Relaxed structures: NiO2

The amount of Cd in NiO2 was varied, by putting it in place of one Ni atom in cells of 54, 27 and 18 atoms. In each cell the atoms and the lattice relaxed.

NiO2 (P-3m1), relaxed in LDA+U (GPAW):
{"group": "P-3m1", "cell": {"a": 2.734, "c": 4.26}, "sites": [["Ni", "1a", 0, 0, 0], ["O", "2d", "1/3", "2/3", 0.7817]]}

Cd substituting for Ni in NiO2 (P-3m1), 5.56% Cd, spin-polarized, relaxed in r2SCAN+D3(BJ) (our DFT code):
{"group": "R-3m", "cell": {"a": 8.406, "c": 26.289}, "sites": [["Cd", "3a", 0, 0, 0], ["Ni", "3b", 0, 0, 0.5], ["Ni", "6c", 0, 0, 0.1668], ["Ni", "6c", 0, 0, 0.3332], ["Ni", "18f", 0, 0.339, 0], ["Ni", "18g", 0, 0.3333, 0.5], ["O", "18h", 0.0809, 0.5404, 0.7047], ["O", "18h", 0.1098, 0.2195, 0.3691], ["O", "18h", 0.11, 0.22, 0.7026], ["O", "18h", 0.1109, 0.2218, 0.8686], ["O", "18h", 0.1109, 0.5555, 0.8687], ["O", "18h", 0.1111, 0.5555, 0.2018]]}

Cd substituting for Ni in NiO2 (P-3m1), 5.56% Cd, spin-polarized, relaxed in rVV10 (our DFT code):
{"group": "R-3m", "cell": {"a": 8.619, "c": 25.574}, "sites": [["Cd", "3a", 0, 0, 0], ["Ni", "3b", 0, 0, 0.5], ["Ni", "6c", 0, 0, 0.1669], ["Ni", "6c", 0, 0, 0.3329], ["Ni", "18f", 0, 0.339, 0], ["Ni", "18g", 0, 0.3334, 0.5], ["O", "18h", 0.0799, 0.54, 0.7061], ["O", "18h", 0.1095, 0.2191, 0.3704], ["O", "18h", 0.11, 0.22, 0.7042], ["O", "18h", 0.1109, 0.2217, 0.8699], ["O", "18h", 0.1109, 0.5554, 0.2031], ["O", "18h", 0.111, 0.5555, 0.8701]]}

Cd substituting for Ni in NiO2 (P-3m1), 5.56% Cd, spin-polarized, relaxed in r2SCAN+rVV10 (our DFT code):
{"group": "R-3m", "cell": {"a": 8.401, "c": 25.931}, "sites": [["Cd", "3a", 0, 0, 0], ["Ni", "3b", 0, 0, 0.5], ["Ni", "6c", 0, 0, 0.1668], ["Ni", "6c", 0, 0, 0.3332], ["Ni", "18f", 0, 0.339, 0], ["Ni", "18g", 0, 0.3333, 0.5], ["O", "18h", 0.0809, 0.5404, 0.7053], ["O", "18h", 0.1098, 0.2195, 0.3697], ["O", "18h", 0.11, 0.22, 0.7031], ["O", "18h", 0.1109, 0.2218, 0.8691], ["O", "18h", 0.1109, 0.5555, 0.8692], ["O", "18h", 0.1111, 0.5555, 0.2023]]}

Cd substituting for Ni in NiO2 (P-3m1), 11.1% Cd, spin-polarized, relaxed in r2SCAN+D3(BJ) (our DFT code):
{"group": "R-3m", "cell": {"a": 8.498, "c": 13.105}, "sites": [["Cd", "3a", 0, 0, 0], ["Ni", "6c", 0, 0, 0.3342], ["Ni", "18f", 0, 0.3393, 0], ["O", "18h", 0.0804, 0.5402, 0.592], ["O", "18h", 0.1094, 0.2188, 0.2627], ["O", "18h", 0.11, 0.2199, 0.5949]]}

Cd substituting for Ni in NiO2 (P-3m1), 11.1% Cd, spin-polarized, relaxed in rVV10 (our DFT code) (doubtful):
{"group": "R-3m", "cell": {"a": 8.723, "c": 12.487}, "sites": [["Cd", "3a", 0, 0, 0], ["Ni", "6c", 0, 0, 0.3347], ["Ni", "18f", 0, 0.3395, 0], ["O", "18h", 0.079, 0.5395, 0.5875], ["O", "18h", 0.1092, 0.2184, 0.2587], ["O", "18h", 0.1099, 0.2197, 0.5904]]}

Cd substituting for Ni in NiO2 (P-3m1), 11.1% Cd, spin-polarized, relaxed in r2SCAN+rVV10 (our DFT code):
{"group": "R-3m", "cell": {"a": 8.494, "c": 12.935}, "sites": [["Cd", "3a", 0, 0, 0], ["Ni", "6c", 0, 0, 0.3342], ["Ni", "18f", 0, 0.3393, 0], ["O", "18h", 0.0803, 0.5402, 0.5909], ["O", "18h", 0.1094, 0.2188, 0.2616], ["O", "18h", 0.11, 0.2199, 0.5939]]}

Cd substituting for Ni in NiO2 (P-3m1), 16.7% Cd, spin-polarized, relaxed in r2SCAN+D3(BJ) (our DFT code):
{"group": "P-31m", "cell": {"a": 4.948, "c": 8.699}, "sites": [["Cd", "1a", 0, 0, 0], ["Ni", "1b", 0, 0, 0.5], ["Ni", "2c", "1/3", "2/3", 0], ["Ni", "2d", "1/3", "2/3", 0.5], ["O", "6k", 0, 0.3331, 0.3961], ["O", "6k", 0, 0.3725, 0.8836]]}

Cd substituting for Ni in NiO2 (P-3m1), 16.7% Cd, spin-polarized, relaxed in rVV10 (our DFT code):
{"group": "P-31m", "cell": {"a": 5.077, "c": 8.434}, "sites": [["Cd", "1a", 0, 0, 0], ["Ni", "1b", 0, 0, 0.5], ["Ni", "2c", "1/3", "2/3", 0], ["Ni", "2d", "1/3", "2/3", 0.5], ["O", "6k", 0, 0.3331, 0.3919], ["O", "6k", 0, 0.3738, 0.8786]]}

Cd substituting for Ni in NiO2 (P-3m1), 16.7% Cd, spin-polarized, relaxed in LDA+U (VASP):
{"group": "P-31m", "cell": {"a": 4.843, "c": 8.376}, "sites": [["Cd", "1a", 0, 0, 0], ["Ni", "1b", 0, 0, 0.5], ["Ni", "2c", "1/3", "2/3", 0], ["Ni", "2d", "1/3", "2/3", 0.5], ["O", "6k", 0, 0.3331, 0.395], ["O", "6k", 0, 0.3784, 0.88]]}

Cd substituting for Ni in NiO2 (P-3m1), 16.7% Cd, spin-polarized, relaxed in r2SCAN+rVV10 (our DFT code):
{"group": "P-31m", "cell": {"a": 4.946, "c": 8.583}, "sites": [["Cd", "1a", 0, 0, 0], ["Ni", "1b", 0, 0, 0.5], ["Ni", "2c", "1/3", "2/3", 0], ["Ni", "2d", "1/3", "2/3", 0.5], ["O", "6k", 0, 0.333, 0.3946], ["O", "6k", 0, 0.3726, 0.8819]]}
